Relaxed structures: Al2PSb

A uniaxial stress strained Al2PSb along [110]. Positive strain is tensile. Indices refer to the conventional cell of the ordered crystal (P-4m2). The atoms and the rest of the lattice relaxed, so that the only stress is the imposed one.

Al2PSb (P-4m2), relaxed in PBEsol+D3(BJ) (GPAW):
{"group": "P-4m2", "cell": {"a": 4.067, "c": 5.762}, "sites": [["Al", "2g", 0, 0.5, 0.2217], ["P", "1a", 0, 0, 0], ["Sb", "1c", 0.5, 0.5, 0.5]]}

Al2PSb (P-4m2), -1.2% uniaxial strain along [110], relaxed in PBEsol (VASP):
{"group": "C222", "cell": {"a": 5.738, "b": 5.832, "c": 5.848}, "sites": [["Al", "4k", 0.25, 0.25, 0.2214], ["P", "2a", 0, 0, 0], ["Sb", "2c", 0, 0.5, 0.5]]}

Al2PSb (P-4m2), -1.2% uniaxial strain along [110], relaxed in PBEsol+D3(BJ) (GPAW):
{"group": "C222", "cell": {"a": 5.683, "b": 5.776, "c": 5.787}, "sites": [["Al", "4k", 0.25, 0.25, 0.2218], ["P", "2a", 0, 0, 0], ["Sb", "2c", 0, 0.5, 0.5]]}

Al2PSb (P-4m2), -1.2% uniaxial strain along [110], relaxed in LDA (CP2K):
{"group": "C222", "cell": {"a": 5.689, "b": 5.781, "c": 5.789}, "sites": [["Al", "4k", 0.25, 0.25, 0.2231], ["P", "2a", 0, 0, 0], ["Sb", "2c", 0, 0.5, 0.5]]}

Al2PSb (P-4m2), +1.2% uniaxial strain along [110], relaxed in PBEsol (VASP):
{"group": "C222", "cell": {"a": 5.785, "b": 5.878, "c": 5.801}, "sites": [["Al", "4k", 0.25, 0.25, 0.7787], ["P", "2a", 0, 0, 0], ["Sb", "2c", 0, 0.5, 0.5]]}

Al2PSb (P-4m2), +1.2% uniaxial strain along [110], relaxed in PBEsol+D3(BJ) (GPAW):
{"group": "C222", "cell": {"a": 5.727, "b": 5.821, "c": 5.739}, "sites": [["Al", "4k", 0.25, 0.25, 0.7784], ["P", "2a", 0, 0, 0], ["Sb", "2c", 0, 0.5, 0.5]]}

Al2PSb (P-4m2), +1.2% uniaxial strain along [110], relaxed in LDA (CP2K):
{"group": "C222", "cell": {"a": 5.736, "b": 5.827, "c": 5.744}, "sites": [["Al", "4k", 0.25, 0.25, 0.777], ["P", "2a", 0, 0, 0], ["Sb", "2c", 0, 0.5, 0.5]]}

Al2PSb (P-4m2), +2.4% uniaxial strain along [110], relaxed in PBEsol (VASP):
{"group": "C222", "cell": {"a": 5.762, "b": 5.947, "c": 5.779}, "sites": [["Al", "4k", 0.25, 0.25, 0.7788], ["P", "2a", 0, 0, 0], ["Sb", "2c", 0, 0.5, 0.5]]}

Al2PSb (P-4m2), +2.4% uniaxial strain along [110], relaxed in PBEsol+D3(BJ) (GPAW):
{"group": "C222", "cell": {"a": 5.704, "b": 5.89, "c": 5.716}, "sites": [["Al", "4k", 0.25, 0.25, 0.7785], ["P", "2a", 0, 0, 0], ["Sb", "2c", 0, 0.5, 0.5]]}

Al2PSb (P-4m2), +2.4% uniaxial strain along [110], relaxed in LDA (CP2K):
{"group": "C222", "cell": {"a": 5.714, "b": 5.896, "c": 5.723}, "sites": [["Al", "4k", 0.25, 0.25, 0.7771], ["P", "2a", 0, 0, 0], ["Sb", "2c", 0, 0.5, 0.5]]}

Al2PSb (P-4m2), +2.4% uniaxial strain along [110], other dimensions held, relaxed in PBEsol (VASP):
{"group": "C222", "cell": {"a": 5.808, "b": 5.947, "c": 5.824}, "sites": [["Al", "4k", 0.25, 0.25, 0.7784], ["P", "2a", 0, 0, 0], ["Sb", "2c", 0, 0.5, 0.5]]}

Al2PSb (P-4m2), +2.4% uniaxial strain along [110], other dimensions held, relaxed in PBEsol+D3(BJ) (GPAW):
{"group": "C222", "cell": {"a": 5.752, "b": 5.89, "c": 5.762}, "sites": [["Al", "4k", 0.25, 0.25, 0.7781], ["P", "2a", 0, 0, 0], ["Sb", "2c", 0, 0.5, 0.5]]}

Al2PSb (P-4m2), +2.4% uniaxial strain along [110], other dimensions held, relaxed in LDA (CP2K):
{"group": "C222", "cell": {"a": 5.758, "b": 5.896, "c": 5.766}, "sites": [["Al", "4k", 0.25, 0.25, 0.7767], ["P", "2a", 0, 0, 0], ["Sb", "2c", 0, 0.5, 0.5]]}
